Relaxed structures: Sr8AuP5

In Sr8AuP5, one P atom in 10 (site 2 of 2) was replaced by O, As or Se. All runs used one cell of 28 atoms, in which the atoms and the lattice relaxed.

Sr8AuP5 (I-4), relaxed in r2SCAN (our DFT code):
{"group": "I-4", "cell": {"a": 9.347, "c": 9.25}, "sites": [["Au", "2a", 0, 0, 0], ["P", "2c", 0, 0.5, 0.25], ["P", "8g", 0.1344, 0.2531, 0.6289], ["Sr", "8g", 0.0676, 0.1912, 0.3171], ["Sr", "8g", 0.0745, 0.3322, 0.9418]]}

Sr8AuP5 (I-4), relaxed in PBEsol (our DFT code):
{"group": "I-4", "cell": {"a": 9.223, "c": 9.129}, "sites": [["Au", "2a", 0, 0, 0], ["P", "2c", 0, 0.5, 0.25], ["P", "8g", 0.1334, 0.2529, 0.6289], ["Sr", "8g", 0.0682, 0.1898, 0.3161], ["Sr", "8g", 0.0745, 0.3321, 0.9428]]}

Sr8AuP5 (I-4), relaxed in SG4 (VASP):
{"group": "I-4", "cell": {"a": 9.231, "c": 9.137}, "sites": [["Au", "2a", 0, 0, 0], ["P", "2c", 0, 0.5, 0.25], ["P", "8g", 0.1333, 0.2528, 0.6291], ["Sr", "8g", 0.0686, 0.1895, 0.316], ["Sr", "8g", 0.0745, 0.3323, 0.943]]}

Sr8AuP5 (I-4), relaxed in r2SCAN+D4 (our DFT code):
{"group": "I-4", "cell": {"a": 9.313, "c": 9.22}, "sites": [["Au", "2a", 0, 0, 0], ["P", "2c", 0, 0.5, 0.25], ["P", "8g", 0.134, 0.2529, 0.629], ["Sr", "8g", 0.0682, 0.1905, 0.3167], ["Sr", "8g", 0.0746, 0.3325, 0.9424]]}

O substituting for P (site 2 of 2) in Sr8AuP5 (I-4), 1 in 10, spin-polarized, relaxed in r2SCAN (our DFT code) (doubtful: the result may have an error that comes from the set-up or the analysis):
28
Lattice="0.0267 0.1426 9.2909 -9.3276 0.0748 -0.0269 0.0743 -9.3959 -0.1442" pbc="T T T"
Au -9.297 0.041 0.128
Sr -0.51 -3.196 0.315
Sr -8.563 -6.22 0.437
O -7.626 -3.954 0.735
P -2.214 -5.971 1.171
Sr -5.136 -6.548 1.646
Sr -3.633 -2.879 1.765
P -4.754 -0.109 2.347
Sr -1.795 -8.682 2.815
Sr -7.473 -3.809 3.173
P -0.926 -2.232 3.192
Sr -7.638 -0.232 3.189
P -7.899 -6.752 3.378
Sr -1.381 -5.278 4.11
Au -4.543 -4.522 4.386
Sr -5.19 -7.522 5.211
Sr -4.179 -1.525 5.246
P -2.235 -8.164 5.705
P -7.032 -0.9 6.013
Sr -0.632 -1.752 6.156
Sr -8.613 -7.402 6.277
P -0.057 -4.611 6.907
Sr -2.949 -5.143 7.551
Sr -6.588 -3.843 7.714
P -5.789 -6.823 8.068
P -3.527 -2.176 8.14
Sr -2.897 -8.605 8.585
Sr -6.185 -0.367 8.818

O substituting for P (site 2 of 2) in Sr8AuP5 (I-4), 1 in 10, spin-polarized, relaxed in PBEsol (our DFT code) (doubtful: the result may have an error that comes from the set-up or the analysis):
28
Lattice="0.0327 0.117 9.1306 -9.1891 0.0874 -0.0332 0.0865 -9.2858 -0.1175" pbc="T T T"
Au -9.156 0.043 0.061
Sr -8.437 -6.137 0.442
Sr -0.455 -3.144 0.355
O -7.454 -3.921 0.795
P -2.194 -5.861 1.172
Sr -5.087 -6.453 1.622
Sr -3.605 -2.861 1.722
P -4.677 -0.097 2.286
Sr -1.732 -8.559 2.77
Sr -7.546 -0.247 3.068
Sr -7.372 -3.757 3.237
P -0.961 -2.207 3.185
P -7.799 -6.685 3.334
Sr -1.371 -5.215 4.055
Au -4.483 -4.493 4.355
Sr -5.122 -7.483 5.089
Sr -4.053 -1.498 5.122
P -2.201 -8.036 5.628
P -6.898 -0.928 5.853
Sr -0.613 -1.724 6.112
Sr -8.471 -7.322 6.195
P -0.014 -4.564 6.794
Sr -2.875 -5.123 7.428
Sr -6.436 -3.802 7.593
P -5.691 -6.754 7.914
P -3.45 -2.182 7.978
Sr -2.841 -8.524 8.471
Sr -6.09 -0.377 8.637

O substituting for P (site 2 of 2) in Sr8AuP5 (I-4), 1 in 10, spin-polarized, relaxed in r2SCAN+D4 (our DFT code) (doubtful: the result may have an error that comes from the set-up or the analysis):
28
Lattice="0.0348 0.1311 9.2543 -9.2897 0.0827 -0.0353 0.0821 -9.3586 -0.1325" pbc="T T T"
Au -9.264 0.058 0.098
Sr -0.498 -3.174 0.324
Sr -8.514 -6.174 0.43
O -7.568 -3.905 0.737
P -2.198 -5.943 1.17
Sr -5.115 -6.517 1.65
Sr -3.625 -2.881 1.751
P -4.735 -0.112 2.332
Sr -1.771 -8.643 2.808
Sr -7.435 -3.777 3.185
P -0.935 -2.227 3.195
Sr -7.615 -0.234 3.158
P -7.866 -6.721 3.362
Sr -1.371 -5.259 4.102
Au -4.526 -4.514 4.383
Sr -5.162 -7.509 5.188
Sr -4.138 -1.524 5.21
P -2.215 -8.13 5.694
P -6.993 -0.91 5.972
Sr -0.63 -1.743 6.151
Sr -8.563 -7.372 6.256
P -0.035 -4.597 6.883
Sr -2.921 -5.142 7.52
Sr -6.529 -3.829 7.667
P -5.757 -6.81 8.042
P -3.499 -2.179 8.1
Sr -2.883 -8.577 8.567
Sr -6.157 -0.391 8.781

As substituting for P (site 2 of 2) in Sr8AuP5 (I-4), 1 in 10, relaxed in r2SCAN (our DFT code):
28
Lattice="-0.0071 0.0048 9.2703 -9.3733 -0.0173 0.0072 -0.0173 -9.3597 -0.0048" pbc="T T T"
Au -9.366 -0.039 0.01
Sr -8.703 -6.297 0.541
Sr -0.729 -3.122 0.532
P -2.33 -5.94 1.188
As -7.055 -3.44 1.209
Sr -5.332 -6.473 1.687
Sr -4.023 -2.88 1.704
P -4.702 -9.358 2.321
Sr -1.815 -8.736 2.942
Sr -7.573 -0.628 2.955
P -8.134 -7 3.449
P -1.276 -2.377 3.445
Sr -1.594 -5.386 4.087
Sr -7.839 -3.998 4.137
Au -4.707 -4.677 4.628
Sr -5.397 -7.785 5.173
Sr -4.001 -1.575 5.182
P -2.389 -8.103 5.827
P -7.011 -1.27 5.837
Sr -8.758 -7.588 6.331
Sr -0.646 -1.784 6.332
P -0.018 -4.68 6.952
Sr -6.494 -4.067 7.549
Sr -2.91 -5.307 7.567
P -5.961 -7.057 8.069
P -3.423 -2.301 8.079
Sr -3.127 -8.656 8.726
Sr -6.25 -0.691 8.722

As substituting for P (site 2 of 2) in Sr8AuP5 (I-4), 1 in 10, relaxed in PBEsol (our DFT code):
28
Lattice="-0.0082 0.006 9.1486 -9.2483 -0.0164 0.0083 -0.0164 -9.2353 -0.0061" pbc="T T T"
Au -9.239 -0.043 0.011
Sr -8.587 -6.216 0.525
Sr -0.723 -3.082 0.515
P -2.301 -5.852 1.172
As -6.96 -3.402 1.194
Sr -5.265 -6.376 1.674
Sr -3.962 -2.855 1.692
P -4.639 -9.235 2.29
Sr -1.777 -8.613 2.893
Sr -7.487 -0.622 2.908
P -8.034 -6.906 3.404
P -1.248 -2.342 3.399
Sr -1.575 -5.313 4.043
Sr -7.736 -3.942 4.095
Au -4.648 -4.613 4.561
Sr -5.326 -7.679 5.095
Sr -3.948 -1.554 5.105
P -2.355 -8.004 5.75
P -6.92 -1.24 5.762
Sr -8.635 -7.498 6.257
Sr -0.643 -1.746 6.258
P -0.019 -4.617 6.862
Sr -6.394 -4.003 7.44
Sr -2.888 -5.242 7.458
P -5.872 -6.957 7.962
P -3.389 -2.272 7.974
Sr -3.081 -8.54 8.62
Sr -6.167 -0.678 8.617

As substituting for P (site 2 of 2) in Sr8AuP5 (I-4), 1 in 10, relaxed in SG4 (VASP):
28
Lattice="-0.0086 0.0064 9.1576 -9.2566 -0.0163 0.0087 -0.0163 -9.2437 -0.0065" pbc="T T T"
Au -9.247 -0.046 0.012
Sr -8.596 -6.221 0.523
Sr -0.723 -3.088 0.513
P -2.304 -5.857 1.176
As -6.965 -3.405 1.199
Sr -5.272 -6.38 1.677
Sr -3.961 -2.859 1.694
P -4.644 -9.243 2.292
Sr -1.776 -8.617 2.895
Sr -7.497 -0.625 2.912
P -8.042 -6.912 3.405
P -1.247 -2.343 3.4
Sr -1.574 -5.317 4.049
Sr -7.745 -3.946 4.103
Au -4.652 -4.616 4.562
Sr -5.33 -7.687 5.099
Sr -3.953 -1.553 5.108
P -2.356 -8.012 5.757
P -6.928 -1.24 5.77
Sr -8.64 -7.507 6.264
Sr -0.647 -1.745 6.265
P -0.02 -4.622 6.869
Sr -6.397 -4.003 7.447
Sr -2.894 -5.249 7.464
P -5.876 -6.961 7.968
P -3.393 -2.274 7.979
Sr -3.086 -8.548 8.631
Sr -6.17 -0.677 8.628

As substituting for P (site 2 of 2) in Sr8AuP5 (I-4), 1 in 10, relaxed in r2SCAN+D4 (our DFT code):
28
Lattice="-0.007 0.0048 9.2387 -9.338 -0.0157 0.0071 -0.0157 -9.3254 -0.0049" pbc="T T T"
Au -9.331 -0.037 0.01
Sr -8.668 -6.27 0.534
Sr -0.727 -3.113 0.524
P -2.322 -5.914 1.186
As -7.027 -3.429 1.206
Sr -5.316 -6.443 1.686
Sr -4.002 -2.876 1.702
P -4.683 -9.324 2.313
Sr -1.8 -8.697 2.928
Sr -7.553 -0.63 2.941
P -8.106 -6.975 3.435
P -1.265 -2.365 3.432
Sr -1.584 -5.366 4.079
Sr -7.811 -3.98 4.128
Au -4.688 -4.66 4.611
Sr -5.377 -7.759 5.15
Sr -3.984 -1.566 5.159
P -2.377 -8.077 5.808
P -6.987 -1.259 5.819
Sr -8.718 -7.565 6.313
Sr -0.648 -1.771 6.314
P -0.017 -4.663 6.929
Sr -2.906 -5.293 7.538
Sr -6.461 -4.044 7.52
P -5.934 -7.027 8.04
P -3.415 -2.295 8.05
Sr -3.116 -8.623 8.702
Sr -6.225 -0.689 8.698

Se substituting for P (site 2 of 2) in Sr8AuP5 (I-4), 1 in 10, spin-polarized, relaxed in r2SCAN (our DFT code):
28
Lattice="0.0123 -0.0108 9.3322 -9.3329 0.0058 -0.0125 0.0057 -9.3227 0.0106" pbc="T T T"
Au -0.011 -0.039 0.006
Sr -8.641 -6.297 0.526
Sr -0.771 -3.127 0.47
Se -7.066 -3.36 1.141
P -2.268 -5.958 1.167
Sr -3.994 -2.888 1.747
Sr -5.245 -6.482 1.756
P -4.681 -0.037 2.36
Sr -1.795 -8.712 2.974
Sr -7.566 -0.552 3.002
P -1.171 -2.365 3.416
P -8.068 -6.91 3.452
Sr -1.615 -5.331 4.094
Sr -7.722 -3.962 4.156
Au -4.675 -4.642 4.625
Sr -4.007 -1.628 5.227
Sr -5.3 -7.682 5.277
P -2.326 -8.125 5.887
P -6.975 -1.212 5.876
Sr -0.638 -1.769 6.345
Sr -8.686 -7.522 6.35
P -9.295 -4.638 6.995
Sr -2.876 -5.321 7.598
Sr -6.374 -4.053 7.554
P -5.927 -7.025 8.206
P -3.426 -2.317 8.174
Sr -3.066 -8.65 8.803
Sr -6.235 -0.654 8.764

Se substituting for P (site 2 of 2) in Sr8AuP5 (I-4), 1 in 10, spin-polarized, relaxed in PBEsol (our DFT code):
28
Lattice="0.0103 0.0106 9.1938 -9.2142 0.008 -0.0104 0.008 -9.2042 -0.0108" pbc="T T T"
Sr -8.553 -6.229 0.502
Sr -0.73 -3.065 0.467
P -2.265 -5.837 1.164
Se -6.936 -3.365 1.163
Sr -5.202 -6.394 1.7
Sr -3.917 -2.866 1.72
P -4.626 -0.04 2.294
Sr -1.759 -8.582 2.884
Sr -7.492 -0.548 2.933
P -7.959 -6.812 3.398
P -1.173 -2.33 3.377
Sr -1.566 -5.279 4.045
Sr -7.658 -3.89 4.122
Au -4.611 -4.582 4.558
Sr -5.257 -7.601 5.138
Sr -3.937 -1.561 5.132
P -2.308 -7.988 5.761
P -6.885 -1.187 5.777
Sr -8.568 -7.427 6.264
Sr -0.637 -1.717 6.27
P -9.178 -4.564 6.907
Sr -6.296 -3.944 7.44
Sr -2.846 -5.245 7.481
P -5.81 -6.882 8.023
P -3.41 -2.288 8.029
Sr -3.007 -8.536 8.647
Sr -6.168 -0.603 8.637
Au 0.007 -0.027 9.191

Se substituting for P (site 2 of 2) in Sr8AuP5 (I-4), 1 in 10, spin-polarized, relaxed in r2SCAN+D4 (our DFT code):
28
Lattice="0.0157 -0.013 9.2995 -9.3041 0.0066 -0.0158 0.0066 -9.2948 0.0128" pbc="T T T"
Au -0.011 -0.038 0.009
Sr -8.615 -6.273 0.519
Sr -0.77 -3.118 0.467
Se -7.041 -3.354 1.135
P -2.266 -5.934 1.171
Sr -3.979 -2.884 1.74
Sr -5.236 -6.456 1.751
P -4.664 -0.034 2.347
Sr -1.781 -8.68 2.962
Sr -7.546 -0.553 2.982
P -8.046 -6.89 3.437
P -1.165 -2.356 3.404
Sr -1.604 -5.317 4.091
Sr -7.702 -3.946 4.14
Au -4.658 -4.629 4.61
Sr -3.986 -1.621 5.201
Sr -5.279 -7.666 5.253
P -2.312 -8.109 5.871
P -6.952 -1.207 5.851
Sr -8.65 -7.507 6.331
Sr -0.637 -1.76 6.328
P -9.263 -4.627 6.969
Sr -6.346 -4.04 7.52
Sr -2.867 -5.313 7.572
P -3.415 -2.315 8.14
P -5.903 -7.004 8.173
Sr -6.211 -0.656 8.732
Sr -3.056 -8.626 8.78
